Relaxed structures: VS2

In VS2, every V atom was replaced by Zr or Pt. Each began in the structure of VS2, and the atoms and the lattice relaxed within its symmetry.

VS2 (P63mc), spin-polarized, relaxed in r2SCAN+rVV10 (our DFT code):
{"group": "P6_3mc", "cell": {"a": 3.251, "c": 11.69}, "sites": [["S", "2a", 0, 0, 0.1219], ["S", "2b", "1/3", "2/3", 0.3782], ["V", "2b", "1/3", "2/3", 0.9999]]}

VS2 (P63mc), spin-polarized, relaxed in LDA (SIESTA) (doubtful):
{"group": "P6_3mc", "cell": {"a": 3.104, "c": 11.288}, "sites": [["S", "2a", 0, 0, 0.1303], ["S", "2b", "1/3", "2/3", 0.3698], ["V", "2b", "1/3", "2/3", 0.9999]]}

ZrS2 (P63mc), held on the lattice of VS2, relaxed in r2SCAN+rVV10 (our DFT code):
{"group": "P6_3mc", "cell": {"a": 3.179, "c": 11.837}, "sites": [["S", "2a", 0, 0, 0.1403], ["S", "2b", "1/3", "2/3", 0.3601], ["Zr", "2b", "1/3", "2/3", 0.9996]]}

ZrS2 (P63mc), held on the lattice of VS2, relaxed in rVV10 (our DFT code):
{"group": "P6_3mc", "cell": {"a": 3.22, "c": 11.845}, "sites": [["S", "2a", 0, 0, 0.1413], ["S", "2b", "1/3", "2/3", 0.3591], ["Zr", "2b", "1/3", "2/3", 0.9996]]}
